Relaxed structures: Sr4ZnCdP2As2

In Sr4ZnCdP2As2, every Zn atom was replaced by Mg or Cu. Each began in the structure of Sr4ZnCdP2As2, and the atoms and the lattice relaxed within its symmetry.

Sr4ZnCdP2As2 (Pm), relaxed in r2SCAN (our DFT code):
{"group": "Pm", "cell": {"a": 7.672, "b": 4.272, "c": 9.218, "beta": 106.71}, "sites": [["As", "1a", 0.2745, 0, 0.6874], ["As", "1b", 0.6946, 0.5, 0.3029], ["Cd", "1b", 0.4931, 0.5, 0.7297], ["P", "1a", 0.1951, 0, 0.1811], ["P", "1b", 0.8247, 0.5, 0.8266], ["Sr", "1a", 0.7945, 0, 0.0496], ["Sr", "1a", 0.8247, 0, 0.5997], ["Sr", "1b", 0.173, 0.5, 0.3986], ["Sr", "1b", 0.2211, 0.5, 0.9591], ["Zn", "1a", 0.5047, 0, 0.2655]]}

Sr4ZnCdP2As2 (Pm), relaxed in LDA (VASP):
{"group": "Pm", "cell": {"a": 7.447, "b": 4.204, "c": 8.958, "beta": 105.87}, "sites": [["As", "1a", 0.2786, 0, 0.6855], ["As", "1b", 0.6898, 0.5, 0.3065], ["Cd", "1b", 0.4991, 0.5, 0.7237], ["P", "1a", 0.1865, 0, 0.1777], ["P", "1b", 0.8337, 0.5, 0.8297], ["Sr", "1a", 0.7867, 0, 0.049], ["Sr", "1a", 0.8248, 0, 0.5987], ["Sr", "1b", 0.1717, 0.5, 0.3991], ["Sr", "1b", 0.2299, 0.5, 0.9597], ["Zn", "1a", 0.4992, 0, 0.2704]]}

Sr4ZnCdP2As2 (Pm), relaxed in r2SCANh (our DFT code):
{"group": "Pm", "cell": {"a": 7.679, "b": 4.266, "c": 9.216, "beta": 106.66}, "sites": [["As", "1a", 0.2751, 0, 0.6872], ["As", "1b", 0.6949, 0.5, 0.3033], ["Cd", "1b", 0.4927, 0.5, 0.7295], ["P", "1a", 0.1957, 0, 0.181], ["P", "1b", 0.8236, 0.5, 0.8264], ["Sr", "1a", 0.7955, 0, 0.05], ["Sr", "1a", 0.8257, 0, 0.6], ["Sr", "1b", 0.1722, 0.5, 0.3984], ["Sr", "1b", 0.2195, 0.5, 0.9584], ["Zn", "1a", 0.5051, 0, 0.2658]]}

Sr4MgCdP2As2 (Pm), relaxed in PBEsol (our DFT code):
{"group": "Pm", "cell": {"a": 6.899, "b": 4.444, "c": 8.962, "beta": 94.4}, "sites": [["As", "1a", 0.2891, 0, 0.6184], ["As", "1b", 0.7032, 0.5, 0.3738], ["Cd", "1b", 0.5145, 0.5, 0.64], ["Mg", "1a", 0.4836, 0, 0.3606], ["P", "1a", 0.2241, 0, 0.143], ["P", "1b", 0.7805, 0.5, 0.8596], ["Sr", "1a", 0.7678, 0, 0.0816], ["Sr", "1a", 0.8517, 0, 0.6451], ["Sr", "1b", 0.1443, 0.5, 0.3571], ["Sr", "1b", 0.2413, 0.5, 0.9208]]}

Sr4MgCdP2As2 (Pm), relaxed in LDA (VASP):
{"group": "Pm", "cell": {"a": 6.791, "b": 4.412, "c": 8.898, "beta": 94.14}, "sites": [["As", "1a", 0.2877, 0, 0.6179], ["As", "1b", 0.7038, 0.5, 0.3738], ["Cd", "1b", 0.5137, 0.5, 0.6388], ["Mg", "1a", 0.4843, 0, 0.3612], ["P", "1a", 0.227, 0, 0.1419], ["P", "1b", 0.7776, 0.5, 0.8611], ["Sr", "1a", 0.7661, 0, 0.0835], ["Sr", "1a", 0.8497, 0, 0.646], ["Sr", "1b", 0.1462, 0.5, 0.3566], ["Sr", "1b", 0.2439, 0.5, 0.9192]]}

Sr4MgCdP2As2 (Pm), relaxed in r2SCANh (our DFT code):
{"group": "Pm", "cell": {"a": 6.887, "b": 4.495, "c": 9.115, "beta": 93.98}, "sites": [["As", "1a", 0.2892, 0, 0.6143], ["As", "1b", 0.7015, 0.5, 0.3759], ["Cd", "1b", 0.5119, 0.5, 0.6389], ["Mg", "1a", 0.4857, 0, 0.3613], ["P", "1a", 0.2319, 0, 0.1434], ["P", "1b", 0.7729, 0.5, 0.8602], ["Sr", "1a", 0.7658, 0, 0.0813], ["Sr", "1a", 0.85, 0, 0.6479], ["Sr", "1b", 0.1455, 0.5, 0.3545], ["Sr", "1b", 0.2455, 0.5, 0.9222]]}

Sr4MgCdP2As2 (Pm), relaxed in HSE06 (our DFT code):
{"group": "Pm", "cell": {"a": 6.956, "b": 4.485, "c": 9.08, "beta": 94.31}, "sites": [["As", "1a", 0.2898, 0, 0.6158], ["As", "1b", 0.7016, 0.5, 0.375], ["Cd", "1b", 0.5132, 0.5, 0.6403], ["Mg", "1a", 0.4844, 0, 0.3601], ["P", "1a", 0.2271, 0, 0.1442], ["P", "1b", 0.7782, 0.5, 0.8591], ["Sr", "1a", 0.7682, 0, 0.0805], ["Sr", "1a", 0.8527, 0, 0.6463], ["Sr", "1b", 0.1439, 0.5, 0.3556], ["Sr", "1b", 0.2409, 0.5, 0.9231]]}

Sr4CdCuP2As2 (Pm), relaxed in PBEsol (our DFT code):
{"group": "Pm", "cell": {"a": 7.493, "b": 4.184, "c": 9.19, "beta": 108.84}, "sites": [["As", "1a", 0.2711, 0, 0.6959], ["As", "1b", 0.6808, 0.5, 0.284], ["Cd", "1b", 0.4968, 0.5, 0.7367], ["Cu", "1a", 0.5074, 0, 0.2565], ["P", "1a", 0.1982, 0, 0.1908], ["P", "1b", 0.8361, 0.5, 0.8239], ["Sr", "1a", 0.7864, 0, 0.045], ["Sr", "1a", 0.8084, 0, 0.5885], ["Sr", "1b", 0.1731, 0.5, 0.4053], ["Sr", "1b", 0.2418, 0.5, 0.9735]]}

Sr4CdCuP2As2 (Pm), relaxed in LDA (VASP):
{"group": "Pm", "cell": {"a": 7.448, "b": 4.153, "c": 9.151, "beta": 110.78}, "sites": [["As", "1a", 0.2655, 0, 0.7027], ["As", "1b", 0.6884, 0.5, 0.2734], ["Cd", "1b", 0.492, 0.5, 0.7415], ["Cu", "1a", 0.5163, 0, 0.2502], ["P", "1a", 0.2075, 0, 0.2004], ["P", "1b", 0.8348, 0.5, 0.8195], ["Sr", "1a", 0.7883, 0, 0.0401], ["Sr", "1a", 0.8005, 0, 0.5845], ["Sr", "1b", 0.161, 0.5, 0.4083], ["Sr", "1b", 0.2456, 0.5, 0.9792]]}

Sr4CdCuP2As2 (Pm), relaxed in HSE06 (our DFT code):
{"group": "Pm", "cell": {"a": 7.766, "b": 4.169, "c": 9.391, "beta": 110.4}, "sites": [["As", "1a", 0.2657, 0, 0.6999], ["As", "1b", 0.6983, 0.5, 0.2812], ["Cd", "1b", 0.4914, 0.5, 0.7418], ["Cu", "1a", 0.5101, 0, 0.2525], ["P", "1a", 0.2075, 0, 0.196], ["P", "1b", 0.8241, 0.5, 0.8182], ["Sr", "1a", 0.7967, 0, 0.0462], ["Sr", "1a", 0.8116, 0, 0.5873], ["Sr", "1b", 0.164, 0.5, 0.405], ["Sr", "1b", 0.2307, 0.5, 0.972]]}
